Relaxed structures: Zn2Si2P3As

In Zn2Si2P3As, one As atom in 4 was replaced by S, Ge or Te. All runs used one cell of 32 atoms, in which the atoms and the lattice relaxed.

Zn2Si2P3As (C2), relaxed in r2SCAN (VASP):
{"group": "C2", "cell": {"a": 11.852, "b": 5.424, "c": 5.444, "beta": 117.0}, "sites": [["As", "2a", 0, 0.2697, 0], ["P", "2b", 0, 0.742, 0.5], ["P", "4c", 0.2498, 0.7598, 0.2686], ["Si", "4c", 0.1269, 0.5137, 0.3823], ["Zn", "4c", 0.1289, 0, 0.87]]}

Zn2Si2P3As (C2), relaxed in vdW-DF3-opt1 (Quantum ESPRESSO):
{"group": "C2", "cell": {"a": 11.869, "b": 5.421, "c": 5.441, "beta": 116.94}, "sites": [["As", "2a", 0, 0.2662, 0], ["P", "2b", 0, 0.745, 0.5], ["P", "4c", 0.2498, 0.7601, 0.2657], ["Si", "4c", 0.1268, 0.514, 0.3822], ["Zn", "4c", 0.1292, 0.9996, 0.8695]]}

S substituting for As in Zn2Si2P3As (C2), 1 in 4, relaxed in r2SCAN (VASP):
32
Lattice="-2.4659 5.3976 4.8568 -2.4659 -5.3976 4.8568 11.8113 0 -0.0156" pbc="T T T"
Zn 9.98 -0.014 0.626
P 2.317 -1.296 1.288
P 8.184 1.374 1.287
Si 6.459 0.081 1.901
P -1.202 -1.402 2.431
P 4.661 1.307 2.411
Si 8.799 -2.616 2.986
Si 2.875 0.074 2.989
Si 8.752 2.749 2.993
P 7.051 -1.309 3.551
P 1.165 1.428 3.555
Zn 5.279 -2.706 4.233
Zn -0.607 0.01 4.222
Zn 5.278 2.68 4.208
As 3.44 -1.236 4.849
S 3.44 4.281 4.849
As -2.466 -3.941 4.857
As -2.466 1.439 4.857
Zn 1.601 -2.706 5.465
Zn 7.486 0.01 5.477
Zn 1.602 2.68 5.49
P -0.171 -1.309 6.147
P 5.714 1.428 6.143
Si -1.919 -2.616 6.712
Si 4.004 0.074 6.709
Si -1.873 2.749 6.705
P 8.081 -1.402 7.267
P 2.219 1.307 7.287
Si 0.42 0.081 7.797
P 4.563 -1.296 8.41
P -1.304 1.374 8.411
Zn -3.1 -0.014 9.072

S substituting for As in Zn2Si2P3As (C2), 1 in 4, relaxed in PBEsol (GPAW):
32
Lattice="-2.4617 5.3841 4.8439 -2.4617 -5.3841 4.8439 11.792 0 -0.0151" pbc="T T T"
Zn 9.964 -0.02 0.629
P 2.323 -1.293 1.269
P 8.179 1.367 1.266
Si 6.445 0.083 1.892
P -1.189 -1.386 2.43
P 4.65 1.322 2.406
Si 8.79 -2.61 2.978
Si 2.868 0.075 2.981
Si 8.732 2.737 2.987
P 7.034 -1.308 3.551
P 1.157 1.429 3.563
Zn 5.275 -2.698 4.221
Zn -0.595 0.01 4.214
Zn 5.249 2.692 4.201
As -2.462 -3.951 4.844
As 3.434 -1.25 4.836
As -2.462 1.412 4.844
S 3.434 4.25 4.836
Zn 1.594 -2.698 5.452
Zn 7.464 0.01 5.459
Zn 1.62 2.692 5.471
P -0.166 -1.308 6.122
P 5.711 1.429 6.11
Si -1.922 -2.61 6.695
Si 4.001 0.075 6.692
Si -1.863 2.737 6.685
P 8.058 -1.386 7.243
P 2.218 1.322 7.266
Si 0.424 0.083 7.781
P 4.546 -1.293 8.404
P -1.311 1.367 8.407
Zn -3.095 -0.02 9.043

Ge substituting for As in Zn2Si2P3As (C2), 1 in 4, spin-polarized, relaxed in r2SCAN (VASP):
32
Lattice="-2.4388 5.4471 4.8514 -2.4388 -5.4471 4.8514 11.8111 0 0.051" pbc="T T T"
Zn 9.96 0.022 0.675
P 2.352 -1.308 1.286
P 8.203 1.449 1.359
Si 6.493 0.076 1.894
P 10.592 -1.396 2.448
P 4.685 1.321 2.439
Si 8.806 -2.64 3.047
Si 2.916 0.061 3.003
Si 8.788 2.812 3.062
P 1.167 1.393 3.527
P 7.089 -1.287 3.614
Zn -0.622 -0.01 4.201
Zn 5.314 -2.717 4.257
Zn 5.276 2.63 4.281
As -2.439 -3.965 4.851
As 3.467 -1.248 4.877
As -2.439 1.481 4.851
Ge 3.467 4.202 4.877
Zn 1.619 -2.717 5.497
Zn 1.657 2.63 5.473
Zn 7.555 -0.01 5.552
P -0.156 -1.287 6.14
P 5.766 1.393 6.227
Si -1.873 -2.64 6.707
Si -1.855 2.812 6.692
Si 4.017 0.061 6.751
P -3.658 -1.396 7.306
P 2.249 1.321 7.315
Si 0.44 0.076 7.86
P -1.269 1.449 8.395
P 4.582 -1.308 8.468
Zn -3.027 0.022 9.079

Ge substituting for As in Zn2Si2P3As (C2), 1 in 4, spin-polarized, relaxed in PBEsol (GPAW) (doubtful):
32
Lattice="-2.437 5.3945 4.8276 -2.437 -5.3945 4.8276 11.8777 0 0.0886" pbc="T T T"
Zn 10.011 0.02 0.697
P 2.349 -1.295 1.287
P 8.262 1.432 1.367
Si 6.548 0.057 1.904
P 4.725 1.327 2.439
P 10.645 -1.363 2.474
Si 2.941 0.069 3.008
Si 8.863 -2.618 3.066
Si 8.866 2.79 3.075
P 1.178 1.388 3.548
P 7.13 -1.282 3.645
Zn -0.607 -0.008 4.184
Zn 5.357 -2.696 4.264
Zn 5.35 2.642 4.269
As -2.437 -3.954 4.828
As -2.437 1.446 4.828
As 3.502 -1.255 4.872
Ge 3.502 4.107 4.872
Zn 1.647 -2.696 5.48
Zn 1.653 2.642 5.475
Zn 7.611 -0.008 5.56
P -0.126 -1.282 6.099
P 5.826 1.388 6.196
Si -1.859 -2.618 6.678
Si 4.062 0.069 6.736
Si -1.862 2.79 6.668
P -3.641 -1.363 7.27
P 2.279 1.327 7.305
Si 0.456 0.057 7.84
P -1.259 1.432 8.377
P 4.654 -1.295 8.457
Zn -3.008 0.02 9.047

Te substituting for As in Zn2Si2P3As (C2), 1 in 4, relaxed in r2SCAN (VASP):
32
Lattice="-2.4798 5.4429 4.8961 -2.4798 -5.4429 4.8961 11.875 0 -0.0168" pbc="T T T"
Zn 10.019 0.009 0.613
P 2.285 -1.297 1.312
P 8.259 1.436 1.322
Si 6.555 0.173 2.053
P 10.609 -1.404 2.406
P 4.676 1.327 2.435
Si 8.832 -2.646 3.015
Si 2.888 0.069 3.02
Si 8.854 2.811 3.018
P 7.103 -1.318 3.637
P 1.136 1.394 3.552
Zn -0.662 -0.007 4.214
Zn 5.482 2.585 4.223
Zn 5.298 -2.723 4.268
As -2.48 -3.968 4.896
As 3.458 -1.244 4.888
As -2.48 1.479 4.896
Te 3.458 4.192 4.888
Zn 1.618 -2.723 5.508
Zn 7.577 -0.007 5.562
Zn 1.433 2.585 5.553
P -0.188 -1.318 6.138
P 5.78 1.394 6.224
Si -1.916 -2.646 6.761
Si 4.028 0.069 6.756
Si -1.938 2.811 6.758
P 2.24 1.327 7.341
P -3.694 -1.404 7.37
Si 0.361 0.173 7.723
P 4.63 -1.297 8.464
P -1.343 1.436 8.454
Zn -3.103 0.009 9.163

Te substituting for As in Zn2Si2P3As (C2), 1 in 4, relaxed in PBEsol (GPAW):
32
Lattice="-2.4743 5.428 4.8812 -2.4743 -5.428 4.8812 11.8522 0 -0.015" pbc="T T T"
Zn 9.998 0.005 0.613
P 2.286 -1.292 1.295
P 8.252 1.431 1.299
Si 6.54 0.173 2.039
P 10.592 -1.385 2.402
P 4.662 1.339 2.423
Si 8.816 -2.638 3.007
Si 2.882 0.069 3.012
Si 8.836 2.801 3.009
P 7.084 -1.314 3.639
P 1.128 1.392 3.556
Zn -0.653 -0.005 4.203
Zn 5.471 2.582 4.206
Zn 5.294 -2.712 4.254
As -2.474 -3.975 4.881
As 3.452 -1.26 4.874
As -2.474 1.455 4.881
Te 3.452 4.163 4.874
Zn 1.61 -2.712 5.494
Zn 7.557 -0.005 5.544
Zn 1.433 2.582 5.541
P -0.181 -1.314 6.109
P 5.776 1.392 6.192
Si -1.913 -2.638 6.74
Si 4.022 0.069 6.735
Si -1.933 2.801 6.738
P -3.688 -1.385 7.345
P 2.241 1.339 7.324
Si 0.363 0.173 7.709
P -1.349 1.431 8.449
P 4.617 -1.292 8.452
Zn -3.095 0.005 9.134

Te substituting for As in Zn2Si2P3As (C2), 1 in 4, relaxed in vdW-DF3-opt1 (Quantum ESPRESSO):
32
Lattice="-2.4809 5.4438 4.8937 -2.4809 -5.4438 4.8937 11.881 0 -0.0164" pbc="T T T"
Zn 10.019 0.004 0.614
P 2.29 -1.296 1.299
P 8.272 1.438 1.301
Si 6.556 0.178 2.046
P 10.615 -1.389 2.406
P 4.673 1.344 2.43
Si 8.836 -2.645 3.013
Si 2.889 0.071 3.02
Si 8.86 2.81 3.015
P 7.102 -1.315 3.647
P 1.129 1.395 3.565
Zn -0.656 -0.008 4.211
Zn 5.493 2.585 4.214
Zn 5.309 -2.72 4.262
As -2.481 -3.989 4.894
As 3.46 -1.265 4.886
As -2.481 1.458 4.894
Te 3.46 4.171 4.886
Zn 1.61 -2.72 5.509
Zn 7.575 -0.008 5.56
Zn 1.426 2.585 5.557
P -0.182 -1.315 6.124
P 5.79 1.395 6.206
Si -1.917 -2.645 6.758
Si 4.03 0.071 6.751
Si -1.94 2.81 6.756
P 2.246 1.344 7.342
P -3.696 -1.389 7.365
Si 0.363 0.178 7.726
P 4.629 -1.296 8.472
P -1.353 1.438 8.47
Zn -3.1 0.004 9.157
